Relaxed structures: Mo6AlGe

In Mo6AlGe, every Mo atom was replaced by V, Cr, W or Re. Each began in the structure of Mo6AlGe, and the atoms and the lattice relaxed within its symmetry.

Mo6AlGe (Pm-3), relaxed in r2SCAN+rVV10:
{"group": "Pm-3", "cell": {"a": 4.929}, "sites": [["Al", "1a", 0, 0, 0], ["Ge", "1b", 0.5, 0.5, 0.5], ["Mo", "6f", 0, 0.5, 0.2502]]}

Mo6AlGe (Pm-3), relaxed in HISS:
{"group": "Pm-3", "cell": {"a": 4.901}, "sites": [["Al", "1a", 0, 0, 0], ["Ge", "1b", 0.5, 0.5, 0.5], ["Mo", "6f", 0, 0.5, 0.2499]]}

Cr6AlGe (Pm-3), relaxed in r2SCAN+rVV10:
{"group": "Pm-3", "cell": {"a": 4.543}, "sites": [["Al", "1a", 0, 0, 0], ["Cr", "6f", 0, 0.5, 0.2495], ["Ge", "1b", 0.5, 0.5, 0.5]]}

Cr6AlGe (Pm-3), relaxed in HSE06:
{"group": "Pm-3", "cell": {"a": 4.519}, "sites": [["Al", "1a", 0, 0, 0], ["Cr", "6f", 0, 0.5, 0.2464], ["Ge", "1b", 0.5, 0.5, 0.5]]}

W6AlGe (Pm-3), relaxed in PBEsol:
{"group": "Pm-3", "cell": {"a": 4.949}, "sites": [["Al", "1a", 0, 0, 0], ["Ge", "1b", 0.5, 0.5, 0.5], ["W", "6f", 0, 0.5, 0.2497]]}

W6AlGe (Pm-3), relaxed in r2SCAN+rVV10:
{"group": "Pm-3", "cell": {"a": 4.954}, "sites": [["Al", "1a", 0, 0, 0], ["Ge", "1b", 0.5, 0.5, 0.5], ["W", "6f", 0, 0.5, 0.2497]]}

W6AlGe (Pm-3), relaxed in HSE06:
{"group": "Pm-3", "cell": {"a": 4.956}, "sites": [["Al", "1a", 0, 0, 0], ["Ge", "1b", 0.5, 0.5, 0.5], ["W", "6f", 0, 0.5, 0.2494]]}

Re6AlGe (Pm-3), unstable to distortion according to a learned potential, relaxed in PBEsol:
{"group": "Pm-3", "cell": {"a": 4.875}, "sites": [["Al", "1a", 0, 0, 0], ["Ge", "1b", 0.5, 0.5, 0.5], ["Re", "6f", 0, 0.5, 0.2492]]}

Re6AlGe (Pm-3), unstable to distortion according to a learned potential, relaxed in r2SCAN+rVV10:
{"group": "Pm-3", "cell": {"a": 4.876}, "sites": [["Al", "1a", 0, 0, 0], ["Ge", "1b", 0.5, 0.5, 0.5], ["Re", "6f", 0, 0.5, 0.2492]]}

Re6AlGe (Pm-3), unstable to distortion according to a learned potential, relaxed in HISS:
{"group": "Pm-3", "cell": {"a": 4.855}, "sites": [["Al", "1a", 0, 0, 0], ["Ge", "1b", 0.5, 0.5, 0.5], ["Re", "6f", 0, 0.5, 0.2492]]}

Re6AlGe (Pm-3), unstable to distortion according to a learned potential, relaxed in HSE06:
{"group": "Pm-3", "cell": {"a": 4.872}, "sites": [["Al", "1a", 0, 0, 0], ["Ge", "1b", 0.5, 0.5, 0.5], ["Re", "6f", 0, 0.5, 0.2492]]}

Cr6AlGe (Pm-3), held on the lattice of Mo6AlGe, relaxed in r2SCAN:
{"group": "Pm-3", "cell": {"a": 4.94}, "sites": [["Al", "1a", 0, 0, 0], ["Cr", "6f", 0, 0.5, 0.2051], ["Ge", "1b", 0.5, 0.5, 0.5]]}

Cr6AlGe (Pm-3), held on the lattice of Mo6AlGe, relaxed in PBEsol:
{"group": "Pm-3", "cell": {"a": 4.913}, "sites": [["Al", "1a", 0, 0, 0], ["Cr", "6f", 0, 0.5, 0.2497], ["Ge", "1b", 0.5, 0.5, 0.5]]}

Cr6AlGe (Pm-3), held on the lattice of Mo6AlGe, relaxed in r2SCAN+rVV10:
{"group": "Pm-3", "cell": {"a": 4.929}, "sites": [["Al", "1a", 0, 0, 0], ["Cr", "6f", 0, 0.5, 0.2098], ["Ge", "1b", 0.5, 0.5, 0.5]]}

Cr6AlGe (Pm-3), held on the lattice of Mo6AlGe, relaxed in HSE06:
{"group": "Pm-3", "cell": {"a": 4.917}, "sites": [["Al", "1a", 0, 0, 0], ["Cr", "6f", 0, 0.5, 0.1851], ["Ge", "1b", 0.5, 0.5, 0.5]]}
